Relaxed structures: IrNi3

Films of IrNi3 with (11-20) faces were cut to different thicknesses. Each has the bulk's composition, and bare surfaces. Indices refer to the conventional cell of the ordered crystal (R-3m). On the cubic axes of the simpler crystal in which Ni and Ir aren't told apart, (11-20) is of the type {110}. The in-plane lattice was held at the bulk's, and all atoms relaxed.

The (11-20) surface of IrNi3 (R-3m), 5.2 Å film, spin-polarized, relaxed in PBE:
16
Lattice="8.3542 0.0015 0 -0.8184 4.452 0 0 0 16.9221" pbc="T T F"
Ir 4.177 0.001 6.62
Ni 1.813 1.042 6.654
Ni -0.409 2.226 6.737
Ni 5.723 3.412 6.654
Ir 3.768 2.227 7.572
Ni 0 0 7.808
Ni 6.088 1.147 7.789
Ni 1.447 3.306 7.789
Ni 1.857 1.08 9.133
Ni -0.409 2.226 9.114
Ni 5.679 3.373 9.133
Ir 4.177 0.001 9.35
Ni 0 0 10.185
Ni 6.132 1.186 10.268
Ir 3.768 2.227 10.302
Ni 1.404 3.268 10.268

The (11-20) surface of IrNi3 (R-3m), 6.5 Å film, spin-polarized, relaxed in PBE:
20
Lattice="8.3542 0.0015 0 -0.8184 4.452 0 0 0 18.2294" pbc="T T F"
Ir 4.177 0.001 6.547
Ni 1.819 1.073 6.688
Ni -0.409 2.226 6.748
Ni 5.717 3.381 6.688
Ir 3.768 2.227 7.703
Ni 0 0 7.837
Ni 6.108 1.136 7.796
Ni 1.427 3.317 7.796
Ir 4.177 0.001 9.115
Ni 1.828 1.103 9.115
Ni -0.409 2.226 9.115
Ni 5.708 3.351 9.115
Ni 0 0 10.393
Ni 6.108 1.136 10.434
Ni 1.427 3.317 10.434
Ir 3.768 2.227 10.527
Ni 1.819 1.073 11.541
Ni -0.409 2.226 11.481
Ni 5.717 3.381 11.541
Ir 4.177 0.001 11.683

The (11-20) surface of IrNi3 (R-3m), 7.8 Å film, spin-polarized, relaxed in PBE:
24
Lattice="8.3542 0.0015 0 -0.8184 4.452 0 0 0 19.5368" pbc="T T F"
Ir 4.177 0.001 6.516
Ni 1.826 1.072 6.712
Ni 5.71 3.381 6.712
Ni -0.409 2.226 6.764
Ni 6.113 1.136 7.808
Ir 3.768 2.227 7.761
Ni 1.423 3.318 7.808
Ni 0 0 7.889
Ir 4.177 0.001 9.078
Ni 1.822 1.106 9.147
Ni -0.409 2.226 9.134
Ni 5.714 3.348 9.147
Ni 0 0 10.402
Ni 6.123 1.122 10.39
Ni 1.413 3.332 10.39
Ir 3.768 2.227 10.459
Ni -0.409 2.226 11.648
Ni 1.832 1.092 11.729
Ni 5.704 3.362 11.729
Ir 4.177 0.001 11.776
Ni 0 0 12.773
Ni 6.119 1.155 12.825
Ni 1.417 3.298 12.825
Ir 3.768 2.227 13.02
